Computed properties of In6Ag2Ga (P-3m1)

In6Ag2Ga was modelled from Mg6Ag2Ga (P-3m1) by replacing Mg by In.

The geometry is from r2SCAN (VASP, 450 eV cutoff) under symmetry constraints. Values from PBEsol (VASP), the machine-learned potential PET-MAD-S 1.6 and SOGGA (VASP) follow a separate relaxation.

Computing times, on virtual CPUs of a shared Intel Xeon server
Method | k-points | One run
r2SCAN (VASP) | 8×8×4 | not given
r2SCAN (GPAW) | 8×8×4 | 14 min on 8 CPUs
PBEsol (VASP) | 8×8×4 | not given
SOGGA (VASP) | 8×8×4 | not given
revTPSS (VASP) | 8×8×4 | not given
HSE06 (VASP) | 8×8×4 | not given
PET-MAD-S 1.6 | n/a | under 1 s on 1 CPU
One run is the wall time to compute the 9-atom cell from scratch, at fixed geometry with those k-points, plus any analysis of its bands, orbitals and charges, which differs between methods. HSE06 (VASP) takes its exact exchange from every second k-point along each axis.

An atom moved by 1.2 Å as the cell relaxed, so its bonds may not be those that it was built with. The cell's proportions changed by 23% as it relaxed. SOGGA is a GGA for solids, which keeps the gradient expansion to second order. The density of states is a broadened average over interpolated bands, and can be 20% or more from the value at the Fermi level itself.

Trigonal, P-3m1 (No. 164), with a = 4.750 Å, c = 11.078 Å
In 2c (0, 0, 0.2950), 2d (1/3, 2/3, 0.1075), 2d (2/3, 1/3, 0.4449)
Ga 1a (0, 0, 0)
Ag 2d (2/3, 1/3, 0.1870)

Formation energy (eV/atom): r2SCAN gives 0.040, PBEsol gives 0.038, PET-MAD-S 1.6 gives 0.036, SOGGA gives 0.045
Volume per atom (Å³): r2SCAN gives 24.05, PBEsol gives 23.31, PET-MAD-S 1.6 gives 23.72, SOGGA gives 22.83
Density of states at E_F (states/eV per atom): r2SCAN gives 0.37, PBEsol gives 0.39, SOGGA gives 0.39

It has no band gap in r2SCAN. It has none in HSE06 either.

At 0 K, PET-MAD-S 1.6 finds almost no stiffness against one strain. In r2SCAN it is unstable against its elements.